Relaxed structures: Si2GeSn

A uniaxial stress strained Si2GeSn along [001]. Positive strain is tensile. Indices refer to the conventional cell of the ordered crystal (Fmm2). The atoms and the rest of the lattice relaxed, so that the only stress is the imposed one.

Si2GeSn (Fmm2), relaxed in optB88-vdW (VASP):
{"group": "Fmm2", "cell": {"a": 4.088, "b": 9.801, "c": 10.489}, "sites": [["Ge", "4a", 0, 0, 0.1648], ["Si", "8c", 0, 0.1852, 0.0066], ["Sn", "4a", 0, 0, 0.822]]}

Si2GeSn (Fmm2), relaxed in OFR2 (VASP):
{"group": "Fmm2", "cell": {"a": 4.036, "b": 9.685, "c": 10.303}, "sites": [["Ge", "4a", 0, 0, 0.1651], ["Si", "8c", 0, 0.1846, 0.0068], ["Sn", "4a", 0, 0, 0.8213]]}

Si2GeSn (Fmm2), relaxed in PBE0 (VASP):
{"group": "Fmm2", "cell": {"a": 4.043, "b": 9.684, "c": 10.318}, "sites": [["Ge", "4a", 0, 0, 0.1653], ["Si", "8c", 0, 0.1846, 0.0066], ["Sn", "4a", 0, 0, 0.8215]]}

Si2GeSn (Fmm2), relaxed in LDA (SIESTA):
{"group": "Fmm2", "cell": {"a": 4.035, "b": 9.659, "c": 10.288}, "sites": [["Ge", "4a", 0, 0, 0.1652], ["Si", "8c", 0, 0.1848, 0.0066], ["Sn", "4a", 0, 0, 0.8217]]}

Si2GeSn (Fmm2), +0.5% uniaxial strain along [001], relaxed in r2SCAN (VASP):
{"group": "Fmm2", "cell": {"a": 4.046, "b": 9.689, "c": 10.386}, "sites": [["Ge", "4a", 0, 0, 0.1649], ["Si", "8c", 0, 0.1846, 0.0069], ["Sn", "4a", 0, 0, 0.8213]]}

Si2GeSn (Fmm2), +0.5% uniaxial strain along [001], relaxed in PBEsol (Quantum ESPRESSO):
{"group": "Fmm2", "cell": {"a": 4.036, "b": 9.652, "c": 10.378}, "sites": [["Ge", "4a", 0, 0, 0.165], ["Si", "8c", 0, 0.1844, 0.0067], ["Sn", "4a", 0, 0, 0.8215]]}

Si2GeSn (Fmm2), +0.5% uniaxial strain along [001], relaxed in optB88-vdW (VASP):
{"group": "Fmm2", "cell": {"a": 4.085, "b": 9.782, "c": 10.54}, "sites": [["Ge", "4a", 0, 0, 0.1649], ["Si", "8c", 0, 0.185, 0.0066], ["Sn", "4a", 0, 0, 0.8219]]}

Si2GeSn (Fmm2), +0.5% uniaxial strain along [001], relaxed in OFR2 (VASP):
{"group": "Fmm2", "cell": {"a": 4.033, "b": 9.665, "c": 10.354}, "sites": [["Ge", "4a", 0, 0, 0.1652], ["Si", "8c", 0, 0.1844, 0.0068], ["Sn", "4a", 0, 0, 0.8213]]}

Si2GeSn (Fmm2), +0.5% uniaxial strain along [001], relaxed in LDA (SIESTA):
{"group": "Fmm2", "cell": {"a": 4.033, "b": 9.636, "c": 10.339}, "sites": [["Ge", "4a", 0, 0, 0.1653], ["Si", "8c", 0, 0.1846, 0.0065], ["Sn", "4a", 0, 0, 0.8216]]}

Si2GeSn (Fmm2), +1% uniaxial strain along [001], relaxed in r2SCAN (VASP):
{"group": "Fmm2", "cell": {"a": 4.043, "b": 9.67, "c": 10.437}, "sites": [["Ge", "4a", 0, 0, 0.165], ["Si", "8c", 0, 0.1843, 0.0068], ["Sn", "4a", 0, 0, 0.8213]]}

Si2GeSn (Fmm2), +1% uniaxial strain along [001], relaxed in PBEsol (Quantum ESPRESSO):
{"group": "Fmm2", "cell": {"a": 4.034, "b": 9.629, "c": 10.429}, "sites": [["Ge", "4a", 0, 0, 0.1652], ["Si", "8c", 0, 0.1842, 0.0067], ["Sn", "4a", 0, 0, 0.8214]]}

Si2GeSn (Fmm2), +1% uniaxial strain along [001], relaxed in optB88-vdW (VASP):
{"group": "Fmm2", "cell": {"a": 4.084, "b": 9.757, "c": 10.592}, "sites": [["Ge", "4a", 0, 0, 0.165], ["Si", "8c", 0, 0.1848, 0.0066], ["Sn", "4a", 0, 0, 0.8218]]}

Si2GeSn (Fmm2), +1% uniaxial strain along [001], relaxed in OFR2 (VASP):
{"group": "Fmm2", "cell": {"a": 4.025, "b": 9.618, "c": 10.406}, "sites": [["Ge", "4a", 0, 0, 0.8347], ["Si", "8c", 0, 0.1842, 0.9932], ["Sn", "4a", 0, 0, 0.1788]]}

Si2GeSn (Fmm2), +1% uniaxial strain along [001], relaxed in LDA (SIESTA):
{"group": "Fmm2", "cell": {"a": 4.03, "b": 9.615, "c": 10.391}, "sites": [["Ge", "4a", 0, 0, 0.1654], ["Si", "8c", 0, 0.1844, 0.0065], ["Sn", "4a", 0, 0, 0.8216]]}

Si2GeSn (Fmm2), +1.5% uniaxial strain along [001], relaxed in r2SCAN (VASP):
{"group": "Fmm2", "cell": {"a": 4.04, "b": 9.649, "c": 10.489}, "sites": [["Ge", "4a", 0, 0, 0.1651], ["Si", "8c", 0, 0.1841, 0.0068], ["Sn", "4a", 0, 0, 0.8213]]}

Si2GeSn (Fmm2), +1.5% uniaxial strain along [001], relaxed in PBEsol (Quantum ESPRESSO):
{"group": "Fmm2", "cell": {"a": 4.032, "b": 9.606, "c": 10.481}, "sites": [["Ge", "4a", 0, 0, 0.8347], ["Si", "8c", 0, 0.184, 0.9933], ["Sn", "4a", 0, 0, 0.1786]]}

Si2GeSn (Fmm2), +1.5% uniaxial strain along [001], relaxed in optB88-vdW (VASP):
{"group": "Fmm2", "cell": {"a": 4.082, "b": 9.734, "c": 10.644}, "sites": [["Ge", "4a", 0, 0, 0.8348], ["Si", "8c", 0, 0.1846, 0.9935], ["Sn", "4a", 0, 0, 0.1782]]}

Si2GeSn (Fmm2), +1.5% uniaxial strain along [001], relaxed in OFR2 (VASP):
{"group": "Fmm2", "cell": {"a": 4.026, "b": 9.612, "c": 10.457}, "sites": [["Ge", "4a", 0, 0, 0.1654], ["Si", "8c", 0, 0.184, 0.0067], ["Sn", "4a", 0, 0, 0.8212]]}

Si2GeSn (Fmm2), +1.5% uniaxial strain along [001], relaxed in LDA (SIESTA):
{"group": "Fmm2", "cell": {"a": 4.027, "b": 9.593, "c": 10.442}, "sites": [["Ge", "4a", 0, 0, 0.1655], ["Si", "8c", 0, 0.1841, 0.0065], ["Sn", "4a", 0, 0, 0.8215]]}

Si2GeSn (Fmm2), +1.5% uniaxial strain along [001], other dimensions held, relaxed in r2SCAN (VASP):
{"group": "Fmm2", "cell": {"a": 4.05, "b": 9.707, "c": 10.489}, "sites": [["Ge", "4a", 0, 0, 0.8351], ["Si", "8c", 0, 0.1841, 0.9931], ["Sn", "4a", 0, 0, 0.1786]]}

Si2GeSn (Fmm2), +1.5% uniaxial strain along [001], other dimensions held, relaxed in PBEsol (Quantum ESPRESSO):
{"group": "Fmm2", "cell": {"a": 4.039, "b": 9.677, "c": 10.481}, "sites": [["Ge", "4a", 0, 0, 0.1649], ["Si", "8c", 0, 0.184, 0.0067], ["Sn", "4a", 0, 0, 0.8217]]}

Si2GeSn (Fmm2), +1.5% uniaxial strain along [001], other dimensions held, relaxed in optB88-vdW (VASP):
{"group": "Fmm2", "cell": {"a": 4.088, "b": 9.802, "c": 10.644}, "sites": [["Ge", "4a", 0, 0, 0.1648], ["Si", "8c", 0, 0.1846, 0.0066], ["Sn", "4a", 0, 0, 0.8221]]}

Si2GeSn (Fmm2), +1.5% uniaxial strain along [001], other dimensions held, relaxed in OFR2 (VASP):
{"group": "Fmm2", "cell": {"a": 4.036, "b": 9.685, "c": 10.457}, "sites": [["Ge", "4a", 0, 0, 0.835], ["Si", "8c", 0, 0.184, 0.9932], ["Sn", "4a", 0, 0, 0.1786]]}

Si2GeSn (Fmm2), +1.5% uniaxial strain along [001], other dimensions held, relaxed in LDA (SIESTA):
{"group": "Fmm2", "cell": {"a": 4.035, "b": 9.659, "c": 10.442}, "sites": [["Ge", "4a", 0, 0, 0.8347], ["Si", "8c", 0, 0.1841, 0.9935], ["Sn", "4a", 0, 0, 0.1783]]}
